Relaxed structures: MgHgSe2

In MgHgSe2, every Se atom was replaced by S or Te. Each began in the structure of MgHgSe2, and the atoms and the lattice relaxed within its symmetry.

MgHgSe2 (C2/m), relaxed in r2SCAN-L (VASP):
{"group": "C2/m", "cell": {"a": 7.389, "b": 3.954, "c": 6.973, "beta": 91.59}, "sites": [["Hg", "2d", 0, 0.5, 0.5], ["Mg", "2a", 0, 0, 0], ["Se", "4i", 0.1705, 0.5, 0.1964]]}

MgHgS2 (C2/m), relaxed in r2SCAN-L (VASP):
{"group": "C2/m", "cell": {"a": 6.924, "b": 3.779, "c": 6.75, "beta": 90.2}, "sites": [["Hg", "2d", 0, 0.5, 0.5], ["Mg", "2a", 0, 0, 0], ["S", "4i", 0.1655, 0.5, 0.8062]]}

MgHgTe2 (C2/m), relaxed in r2SCAN-L (VASP):
{"group": "C2/m", "cell": {"a": 8.087, "b": 4.261, "c": 7.409, "beta": 92.71}, "sites": [["Hg", "2d", 0, 0.5, 0.5], ["Mg", "2a", 0, 0, 0], ["Te", "4i", 0.1739, 0.5, 0.2009]]}

MgHgS2 (C2/m), held on the lattice of MgHgSe2, relaxed in r2SCAN-L (VASP):
{"group": "C2/m", "cell": {"a": 7.388, "b": 3.954, "c": 6.972, "beta": 91.61}, "sites": [["Hg", "2d", 0, 0.5, 0.5], ["Mg", "2a", 0, 0, 0], ["S", "4i", 0.145, 0.5, 0.1964]]}
